Orthorhombic Ni3CuAl4 from first principles

Ni3CuAl4 was built from Rh3CuAl4 (Pmmm) by replacing Rh by Pt, then replacing Pt by Ni.

r2SCAN: meta-GGA DFT (VASP), gave the structure
PBEsol: plane-wave DFT (GPAW), relaxed for itself
PET-OMat-S: machine-learned potential, relaxed for itself

Computing times, on virtual CPUs of a shared Intel Xeon server
Method | k-points | One run
r2SCAN (VASP) | 11×9×5 | not given
PBEsol (GPAW) | 11×9×5 | 1.9 min on 4 CPUs
PET-OMat-S | n/a | under 1 s on 1 CPU
PBEsol+DMFT (w2dynamics) | 12×8×4 | not given
One run is the wall time to compute the 8-atom cell from scratch, at fixed geometry with those k-points, plus any analysis of its bands, orbitals and charges, which differs between methods. DMFT's k-points and times are for primitive cells, which can have fewer atoms, and one run covers its bands and all the iterations of its loop.

The properties listed below are for a state with no moment on Ni. Optical values are for the mean permittivity over polarisations, from direct transitions, broadened by 0.1 eV or more, and lack excitons, local fields and phonons. They have a k-mesh of their own (16×14×8), which can leave them a few per cent off. Free electrons have Gaussian fillings of 0.2 eV here, and an assumed damping of 0.1 eV. In tests on known metals, the reflectance of orange or red light was typically 5 points off, but up to 30 in coloured ones such as copper and gold. In tests on known crystals, the index and extinction at 193 nm were typically 0.1 off, and at times 0.6. The density of states is a broadened average over interpolated bands, and can be 20% or more from the value at the Fermi level itself.

{"space_group": "Pmmm (No. 47)", "abc_angstrom": [2.884, 4.073, 8.16], "angles": [90, 90, 90], "sites": [["Al", "1f", 0.5, 0.5, 0], ["Al", "1h", 0.5, 0.5, 0.5], ["Al", "2s", 0.5, 0, 0.2424], ["Cu", "1c", 0, 0, 0.5], ["Ni", "1a", 0, 0, 0], ["Ni", "2r", 0, 0.5, 0.2512]]}

Property | Method and value
Formation energy (eV/atom) | r2SCAN gives −0.591, PBEsol gives −0.567, PET-OMat-S gives −0.553
Volume per atom (Å³) | r2SCAN gives 11.98, PBEsol gives 12.04, PET-OMat-S gives 12.28
Reflectance at 589 nm (%) | r2SCAN gives 46.1, PBEsol gives 53.4
Refractive index at 589 nm | r2SCAN gives 3.18, PBEsol gives 3.12
Extinction coefficient at 193 nm | r2SCAN gives 2.32, PBEsol gives 2.28
Bulk modulus (GPa) | PET-OMat-S gives 147
Density of states at E_F (states/eV per atom) | r2SCAN gives 0.32, PBEsol gives 0.34

It has no band gap in r2SCAN, and the states at the Fermi level are mainly Ni d. Dynamical mean-field theory (PBEsol+DMFT in w2dynamics; U = 8.5 eV and J = 0.93 eV on Ni d) describes the paramagnet at 600 K. Such results depend on U and J. The paramagnet is a Fermi liquid. It has a mass enhancement of 1.1 and no large unscreened d moment.

At 0 K, PET-OMat-S finds no imaginary vibration in a supercell of 64 atoms.